Relaxed structures: Mg2Ge

One point defect at a time was put into Mg2Ge: Ge-on-Mg antisite; Ge vacancy; Li interstitial. The perfect cell has 24 atoms. Its lattice was held, and the atoms relaxed.

A neutral Ge-on-Mg antisite in Mg2Ge (Fm-3m), 24-atom cell, relaxed in PBEsol (VASP):
{"group": "F-43m", "cell": {"a": 12.721}, "sites": [["Ge", "4d", 0.25, 0.25, 0.75], ["Ge", "16e", 0.1249, 0.1249, 0.6249], ["Ge", "16e", 0.1249, 0.1249, 0.1249], ["Mg", "4a", 0, 0, 0], ["Mg", "4b", 0, 0, 0.5], ["Mg", "4c", 0.25, 0.25, 0.25], ["Mg", "24f", 0, 0, 0.249], ["Mg", "24g", 0.0006, 0.25, 0.75]]}

A neutral Li interstitial in Mg2Ge (Fm-3m), 24-atom cell, relaxed in PBEsol (VASP):
{"group": "Fm-3m", "cell": {"a": 12.721}, "sites": [["Ge", "8c", 0.25, 0.25, 0.25], ["Ge", "24e", 0, 0, 0.2535], ["Li", "4b", 0, 0, 0.5], ["Mg", "32f", 0.1235, 0.1235, 0.1235], ["Mg", "32f", 0.1287, 0.1287, 0.3713]]}
